Orthorhombic CaCrFeO4 from first principles

The starting structure is that of BaCr2O4 (Pmmn), with the Cr on one of its sites replaced by Fe, and Ba replaced by Ca.

Method
VASP relaxed the atoms and the lattice in PBE+U, with PBE PAW potentials (O, Ca_pv, Cr_pv, Fe_pv), a 520 eV cutoff, Gaussian smearing of 0.05 eV, U = 3.7 eV on Cr d, U = 5.3 eV on Fe d and 4×2×5 k-points along the computed cell's own vectors. r2SCAN was run once at that geometry, with no U, from the same starting spins. Its potential for Cr has the 3p shell in the core. The spins are collinear and spin–orbit coupling is left out, so no moment has an orbital part. An atom's moment is the part within a sphere round it, so the atoms' moments needn't add up to the cell's. In a test, such moments on V to Ni lay typically 0.2 to 0.4 μB from measured ordered moments. In a test, a search of spin orders like the one below ended with antiparallel spins for three in four known antiferromagnets, and with parallel ones for seven in eight ferromagnets.

Computing times, on virtual CPUs of a shared server
Method | k-points | Work | Runs | Total CPU time
PBE+U (VASP) | 4×2×5 | 1 cell of 28 atoms, relaxed | 6 | 5.7 h
r2SCAN (VASP) | 4×2×5 | 1 cell of 28 atoms, fixed geometry | 1 | 2 h
A total includes any relaxation, mostly from another method's geometry, and further runs for band edges, spin states, other properties or references, whose cells and meshes can differ.

The PBE+U formation energy is against the pure elements, each relaxed by the same method but with no U on Cr or Fe. It includes the fitted corrections of Wang et al. (2021) that the Materials Project uses: −0.687 eV for each O, −1.999 eV for each Cr and −2.256 eV for each Fe. In a test on known compounds, such values lay typically 0.05 eV per atom from measured enthalpies, and over 0.18 in one case of ten. It doesn't show whether the crystal is stable against other compounds.

Structure
The crystal is orthorhombic (Pmmn). Its 28-atom cell in fractional coordinates:
a, b, c = 5.997, 11.159, 5.169 Å; α, β, γ = 90°, 90°, 90°
O 0.5 0.153 0.3435
O 0.5 0.847 0.3435
O 0 0.347 0.6565
O 0 0.653 0.6565
O 0.5 0.3394 0.6806
O 0.5 0.6606 0.6806
O 0 0.1606 0.3194
O 0 0.8394 0.3194
O 0.2527 0.3538 0.1691
O 0.7473 0.6462 0.1691
O 0.7527 0.1462 0.8309
O 0.2473 0.8538 0.8309
O 0.2473 0.1462 0.8309
O 0.7527 0.8538 0.8309
O 0.7473 0.3538 0.1691
O 0.2527 0.6462 0.1691
Ca 0 0.5 0.359
Ca 0.5 0 0.641
Ca 0 0 0.0299
Ca 0.5 0.5 0.9701
Cr 0.25 0.25 0.5
Cr 0.75 0.75 0.5
Cr 0.75 0.25 0.5
Cr 0.25 0.75 0.5
Fe 0 0.2647 0.9954
Fe 0 0.7353 0.9954
Fe 0.5 0.2353 0.0046
Fe 0.5 0.7647 0.0046

Spin moments in μB, in the same order of atoms:
PBE+U: −0.11 0.11 −0.11 0.11 −0.12 0.12 −0.12 0.12 −0.19 0.19 −0.19 0.19 −0.19 0.19 −0.19 0.19 0.00 0.00 0.00 0.00 2.94 −2.94 2.94 −2.94 −4.25 4.25 −4.25 4.25
r2SCAN: −0.12 0.12 −0.12 0.12 −0.12 0.12 −0.12 0.12 −0.22 0.22 −0.22 0.22 −0.22 0.22 −0.22 0.22 0.00 0.00 0.00 0.00 2.85 −2.85 2.85 −2.85 −4.07 4.07 −4.07 4.07

Results
Net spin moment of the 28-atom cell: PBE+U gives 0.00 μB, r2SCAN gives 0.00 μB
Formation energy: PBE+U gives −2.453 eV/atom
Volume: PBE+U gives 12.35 Å³ per atom

In PBE+U the state given has antiparallel spins that cancel, and a gap at the computed k-points. Its spins started with sizes of 4 μB on Cr and 5 μB on Fe. The crystal was first relaxed from a start with parallel spins, and two other patterns of signs were then tried at that geometry. The lower lay 33 meV per atom of Cr or Fe below the first state, so it was relaxed in its turn and is the one given. The first had parallel spins, with a net moment of 32.00 μB for this cell. An order that wasn't tried may lie lower. The relaxation kept the symmetry of the atoms and their starting spins. Any distortions of under 0.02 Å were then averaged out.